Computed properties of ZrAgZn2 (F-43m)

ZrAgZn2 was built from ScAgZn2 (F-43m) by replacing Sc by Zr.

Our DFT code relaxed the cell in r2SCAN, with our DFT code's soft PAW datasets, plane waves to 500 eV, Gaussian smearing of 0.1 eV. A copy was also relaxed with the hybrid HSE06 (our DFT code) and PBEsol (our DFT code).

Computing times, on virtual CPUs of a shared AMD EPYC server
Method | k-points | One run
r2SCAN (our DFT code) | 10×10×10 | 26 s on 1 CPU
PBEsol (our DFT code) | 10×10×10 | 19 s on 1 CPU
MS-B86bl (VASP) | 10×10×10 | not given
MS2 (VASP) | 10×10×10 | not given
HSE06 (our DFT code) | 8×8×8 | 33 s on 4 CPUs
HISS (our DFT code) | 8×8×8 | 35 s on 4 CPUs
One run is the wall time to compute the 4-atom cell from scratch, at fixed geometry with those k-points, plus any analysis of its bands, orbitals and charges, which differs between methods.

The plasma energy is the unscreened one, from the bands' slopes on the Fermi surface, which was sampled on a fine grid of its own, and not on the k-mesh. It is not the plasmon's energy, which is shifted by transitions between bands. Among metals that have been measured, Drude fits to optical data mostly come within 10% of such values for simple and noble metals. They are up to about 40% lower for transition metals and their compounds, and lower still for strongly correlated ones. The resistivity is only the part that phonons cause in a perfect, ordered crystal, by the Boltzmann equation with harmonic phonons and no thermal expansion. ABINIT's is scaled to our DFT code's PBEsol plasma energy. In tests, half of 74 compounds measured 1.1 to 2 times r2SCAN's value, or 1.2 to 2.1 times PBEsol's, in part from their defects. A quarter measured more, carbides often several times as much, and a few about a third less than was computed. HSE06 tends to make a metal's bands too wide and its moments too large, so a GGA is often nearer to measurement.

Cubic, F-43m (No. 216), with a = 6.457 Å
Zr 4a (0, 0, 0)
Zn 4b (0, 0, 1/2), 4d (1/4, 1/4, 3/4)
Ag 4c (1/4, 1/4, 1/4)

Property | r2SCAN | HSE06 | PBEsol
Formation energy (eV/atom) | −0.146 | −0.137 | −0.166
Volume per atom (Å³) | 16.83 | 17.12 | 16.46
Resistivity from phonons at 300 K (mean over directions), in μΩ cm | 25.5 | n/a | 25.0
Drude plasma energy (mean over directions), in eV | 5.12 | n/a | 5.04

It has no band gap in r2SCAN, and the states at the Fermi level are mainly Zr d. It has none in HSE06 or HISS either.

At 0 K, r2SCAN finds no imaginary vibration in a supercell of 256 atoms.